Relaxed structures: Hf3Zr2O10

Hydrostatic pressure was applied to Hf3Zr2O10. The atoms and the lattice relaxed at each pressure.

Hf3Zr2O10 (R-3m), at 4 GPa, relaxed in PBEsol (VASP):
{"group": "R-3m", "cell": {"a": 3.546, "c": 43.427}, "sites": [["Hf", "3a", 0, 0, 0], ["Hf", "6c", 0, 0, 0.1997], ["O", "6c", 0, 0, 0.0497], ["O", "6c", 0, 0, 0.1501], ["O", "6c", 0, 0, 0.2495], ["O", "6c", 0, 0, 0.3497], ["O", "6c", 0, 0, 0.4506], ["Zr", "6c", 0, 0, 0.4001]]}

Hf3Zr2O10 (R-3m), at 8 GPa, relaxed in PBEsol (VASP):
{"group": "R-3m", "cell": {"a": 3.529, "c": 43.227}, "sites": [["Hf", "3a", 0, 0, 0], ["Hf", "6c", 0, 0, 0.1997], ["O", "6c", 0, 0, 0.0497], ["O", "6c", 0, 0, 0.1501], ["O", "6c", 0, 0, 0.2495], ["O", "6c", 0, 0, 0.3497], ["O", "6c", 0, 0, 0.4506], ["Zr", "6c", 0, 0, 0.4001]]}

Hf3Zr2O10 (R-3m), at 12 GPa, relaxed in PBEsol (VASP):
{"group": "R-3m", "cell": {"a": 3.514, "c": 43.039}, "sites": [["Hf", "3a", 0, 0, 0], ["Hf", "6c", 0, 0, 0.1997], ["O", "6c", 0, 0, 0.0498], ["O", "6c", 0, 0, 0.1501], ["O", "6c", 0, 0, 0.2495], ["O", "6c", 0, 0, 0.3497], ["O", "6c", 0, 0, 0.4505], ["Zr", "6c", 0, 0, 0.4001]]}

Hf3Zr2O10 (R-3m), at 16 GPa, relaxed in PBEsol (VASP):
{"group": "R-3m", "cell": {"a": 3.5, "c": 42.861}, "sites": [["Hf", "3a", 0, 0, 0], ["Hf", "6c", 0, 0, 0.1997], ["O", "6c", 0, 0, 0.0498], ["O", "6c", 0, 0, 0.1501], ["O", "6c", 0, 0, 0.2495], ["O", "6c", 0, 0, 0.3497], ["O", "6c", 0, 0, 0.4505], ["Zr", "6c", 0, 0, 0.4001]]}
